Relaxed structures: Mo3CrAl2C2

Shear strain was applied to Mo3CrAl2C2 between [1-100] and [11-20]. The strain is the decrease of the right angle between them, in hundredths of a radian. Only the atoms relaxed in the strained cells.

Mo3CrAl2C2 (P3m1), +2.25% shear strain between [1-100] and [11-20], relaxed in r2SCAN (VASP):
8
Lattice="2.5881 1.5135 0 -2.5546 1.4556 0 0 0 13.2838" pbc="T T T"
Mo 0 0.002 0.07
Al -0.841 1.496 2.253
Mo 0 0.008 4.429
C 0.874 1.495 5.661
Mo -0.841 1.468 6.892
Al 0.034 2.95 9.078
Cr -0.84 1.471 11.119
C 0.874 1.492 12.113

Mo3CrAl2C2 (P3m1), +4.5% shear strain between [1-100] and [11-20], relaxed in r2SCAN (VASP):
8
Lattice="2.6048 1.5424 0 -2.5379 1.4267 0 0 0 13.2838" pbc="T T T"
Mo 0 0.004 0.071
Al -0.827 1.508 2.252
Mo 0.001 0.017 4.428
C 0.891 1.505 5.661
Mo -0.825 1.45 6.894
Al 0.07 2.931 9.079
Cr -0.823 1.458 11.119
C 0.89 1.5 12.112

Mo3CrAl2C2 (P3m1), +4.5% shear strain between [1-100] and [11-20], relaxed in PBEsol (VASP):
8
Lattice="2.5916 1.5347 0 -2.5252 1.4195 0 0 0 13.2359" pbc="T T T"
Mo 0 0.006 0.063
Al -0.822 1.5 2.245
Mo 0.001 0.018 4.417
C 0.886 1.497 5.64
Mo -0.821 1.442 6.864
Al 0.069 2.916 9.047
Cr -0.819 1.449 11.088
C 0.886 1.493 12.066

Mo3CrAl2C2 (P3m1), +6.75% shear strain between [1-100] and [11-20], relaxed in r2SCAN (VASP):
8
Lattice="2.6215 1.5714 0 -2.5212 1.3978 0 0 0 13.2838" pbc="T T T"
Mo 0 0.006 0.071
Al -0.813 1.522 2.251
Mo 0.003 0.027 4.424
C 0.907 1.515 5.661
Mo -0.81 1.432 6.898
Al 0.107 2.91 9.08
Cr -0.806 1.444 11.119
C 0.906 1.508 12.112

Mo3CrAl2C2 (P3m1), +6.75% shear strain between [1-100] and [11-20], relaxed in PBEsol (VASP):
8
Lattice="2.6083 1.5634 0 -2.5086 1.3907 0 0 0 13.2359" pbc="T T T"
Mo 0 0.009 0.063
Al -0.809 1.514 2.243
Mo 0.002 0.028 4.413
C 0.903 1.507 5.641
Mo -0.806 1.422 6.868
Al 0.106 2.895 9.049
Cr -0.802 1.435 11.089
C 0.902 1.501 12.064
